Relaxed structures: YScO3

In YScO3, every Y atom was replaced by In, Gd, Lu or Bi. Each began in the structure of YScO3, and the atoms and the lattice relaxed within its symmetry.

YScO3 (P3m1), unstable to distortion according to a learned potential, relaxed in LAK (VASP):
{"group": "P3m1", "cell": {"a": 3.554, "c": 5.802}, "sites": [["O", "1a", 0, 0, 0.6311], ["O", "1b", "1/3", "2/3", 0.3315], ["O", "1c", "2/3", "1/3", 0.9983], ["Sc", "1a", 0, 0, 0.2681], ["Y", "1b", "1/3", "2/3", 0.771]]}

InScO3 (P3m1), relaxed in PBE (VASP):
{"group": "P3m1", "cell": {"a": 3.404, "c": 6.088}, "sites": [["In", "1b", "1/3", "2/3", 0.7822], ["O", "1a", 0, 0, 0.6354], ["O", "1b", "1/3", "2/3", 0.3247], ["O", "1c", "2/3", "1/3", 0.9961], ["Sc", "1a", 0, 0, 0.2616]]}

InScO3 (P3m1), relaxed in LAK (VASP):
{"group": "P3m1", "cell": {"a": 3.416, "c": 6.004}, "sites": [["In", "1b", "1/3", "2/3", 0.7764], ["O", "1a", 0, 0, 0.6377], ["O", "1b", "1/3", "2/3", 0.3298], ["O", "1c", "2/3", "1/3", 0.9969], ["Sc", "1a", 0, 0, 0.2592]]}

GdScO3 (P3m1), spin-polarized, unstable to distortion according to a learned potential, relaxed in LAK (VASP):
{"group": "P3m1", "cell": {"a": 3.594, "c": 5.847}, "sites": [["Gd", "1b", "1/3", "2/3", 0.7747], ["O", "1a", 0, 0, 0.627], ["O", "1b", "1/3", "2/3", 0.3275], ["O", "1c", "2/3", "1/3", 0.0002], ["Sc", "1a", 0, 0, 0.2707]]}

LuScO3 (P3m1), relaxed in PBE (VASP):
{"group": "P3m1", "cell": {"a": 3.502, "c": 5.771}, "sites": [["Lu", "1b", "1/3", "2/3", 0.7675], ["O", "1a", 0, 0, 0.6331], ["O", "1b", "1/3", "2/3", 0.3366], ["O", "1c", "2/3", "1/3", 0.9972], ["Sc", "1a", 0, 0, 0.2656]]}

LuScO3 (P3m1), relaxed in PBEsol (ABINIT):
{"group": "P3m1", "cell": {"a": 3.457, "c": 5.629}, "sites": [["Lu", "1b", "1/3", "2/3", 0.7641], ["O", "1a", 0, 0, 0.6343], ["O", "1b", "1/3", "2/3", 0.3396], ["O", "1c", "2/3", "1/3", 0.9999], ["Sc", "1a", 0, 0, 0.2621]]}

LuScO3 (P3m1), relaxed in LAK (VASP):
{"group": "P3m1", "cell": {"a": 3.505, "c": 5.772}, "sites": [["Lu", "1b", "1/3", "2/3", 0.7693], ["O", "1a", 0, 0, 0.6339], ["O", "1b", "1/3", "2/3", 0.3357], ["O", "1c", "2/3", "1/3", 0.9964], ["Sc", "1a", 0, 0, 0.2647]]}

BiScO3 (P3m1), unstable to distortion according to a learned potential, relaxed in LAK (VASP):
{"group": "P3m1", "cell": {"a": 3.612, "c": 6.091}, "sites": [["Bi", "1b", "1/3", "2/3", 0.7705], ["O", "1a", 0, 0, 0.6143], ["O", "1b", "1/3", "2/3", 0.3311], ["O", "1c", "2/3", "1/3", 0.0202], ["Sc", "1a", 0, 0, 0.2638]]}

InScO3 (P3m1), held on the lattice of YScO3, relaxed in PBE (VASP):
{"group": "P3m1", "cell": {"a": 3.543, "c": 5.795}, "sites": [["In", "1b", "1/3", "2/3", 0.7792], ["O", "1a", 0, 0, 0.639], ["O", "1b", "1/3", "2/3", 0.3229], ["O", "1c", "2/3", "1/3", 0.9919], ["Sc", "1a", 0, 0, 0.2671]]}

InScO3 (P3m1), held on the lattice of YScO3, relaxed in LAK (VASP):
{"group": "P3m1", "cell": {"a": 3.554, "c": 5.802}, "sites": [["In", "1b", "1/3", "2/3", 0.7737], ["O", "1a", 0, 0, 0.6408], ["O", "1b", "1/3", "2/3", 0.3276], ["O", "1c", "2/3", "1/3", 0.9925], ["Sc", "1a", 0, 0, 0.2655]]}
